Relaxed structures: Nb3Ga2

In Nb3Ga2, one Nb atom in 18 (4-fold site) was replaced by Sc, Hf or Ta. All runs used one cell of 30 atoms, in which the atoms and the lattice relaxed.

Sc substituting for Nb (4-fold site) in Nb3Ga2 (P4/mbm), 1 in 18, relaxed in r2SCAN (VASP):
{"group": "P4/m", "cell": {"a": 6.926, "c": 10.531}, "sites": [["Ga", "4j", 0.1241, 0.374, 0], ["Ga", "8l", 0.1243, 0.3735, 0.3337], ["Nb", "1c", 0.5, 0.5, 0], ["Nb", "2g", 0, 0, 0.333], ["Nb", "2h", 0.5, 0.5, 0.3334], ["Nb", "4k", 0.1759, 0.6752, 0.5], ["Nb", "8l", 0.1803, 0.6697, 0.1681], ["Sc", "1a", 0, 0, 0]]}

Sc substituting for Nb (4-fold site) in Nb3Ga2 (P4/mbm), 1 in 18, relaxed in PBEsol (VASP):
{"group": "P4/m", "cell": {"a": 6.883, "c": 10.442}, "sites": [["Ga", "4j", 0.1244, 0.3736, 0], ["Ga", "8l", 0.1246, 0.3732, 0.3336], ["Nb", "1c", 0.5, 0.5, 0], ["Nb", "2g", 0, 0, 0.3333], ["Nb", "2h", 0.5, 0.5, 0.3337], ["Nb", "4k", 0.1758, 0.6751, 0.5], ["Nb", "8l", 0.18, 0.6699, 0.168], ["Sc", "1a", 0, 0, 0]]}

Hf substituting for Nb (4-fold site) in Nb3Ga2 (P4/mbm), 1 in 18, relaxed in r2SCAN (VASP):
{"group": "P4/m", "cell": {"a": 6.924, "c": 10.517}, "sites": [["Ga", "4j", 0.1258, 0.3759, 0], ["Ga", "8l", 0.1248, 0.374, 0.3337], ["Hf", "1a", 0, 0, 0], ["Nb", "1c", 0.5, 0.5, 0], ["Nb", "2g", 0, 0, 0.3329], ["Nb", "2h", 0.5, 0.5, 0.3335], ["Nb", "4k", 0.1758, 0.6755, 0.5], ["Nb", "8l", 0.178, 0.6728, 0.1675]]}

Hf substituting for Nb (4-fold site) in Nb3Ga2 (P4/mbm), 1 in 18, relaxed in PBEsol (VASP):
{"group": "P4/m", "cell": {"a": 6.884, "c": 10.427}, "sites": [["Ga", "4j", 0.1262, 0.3758, 0], ["Ga", "8l", 0.1251, 0.3738, 0.3336], ["Hf", "1a", 0, 0, 0], ["Nb", "1c", 0.5, 0.5, 0], ["Nb", "2g", 0, 0, 0.3333], ["Nb", "2h", 0.5, 0.5, 0.3336], ["Nb", "4k", 0.1757, 0.6755, 0.5], ["Nb", "8l", 0.1778, 0.6729, 0.1675]]}

Ta substituting for Nb (4-fold site) in Nb3Ga2 (P4/mbm), 1 in 18, relaxed in r2SCAN (VASP):
{"group": "P4/m", "cell": {"a": 6.898, "c": 10.522}, "sites": [["Ga", "4j", 0.1257, 0.3745, 0], ["Ga", "8l", 0.1257, 0.3746, 0.3333], ["Nb", "1c", 0.5, 0.5, 0], ["Nb", "2g", 0, 0, 0.3325], ["Nb", "2h", 0.5, 0.5, 0.3335], ["Nb", "4k", 0.1756, 0.6758, 0.5], ["Nb", "8l", 0.1753, 0.676, 0.1666], ["Ta", "1a", 0, 0, 0]]}

Ta substituting for Nb (4-fold site) in Nb3Ga2 (P4/mbm), 1 in 18, relaxed in PBEsol (VASP):
{"group": "P4/m", "cell": {"a": 6.858, "c": 10.432}, "sites": [["Ga", "4j", 0.1261, 0.3745, 0], ["Ga", "8l", 0.126, 0.3743, 0.3333], ["Nb", "1c", 0.5, 0.5, 0], ["Nb", "2g", 0, 0, 0.3326], ["Nb", "2h", 0.5, 0.5, 0.3335], ["Nb", "4k", 0.1755, 0.6757, 0.5], ["Nb", "8l", 0.1752, 0.676, 0.1666], ["Ta", "1a", 0, 0, 0]]}
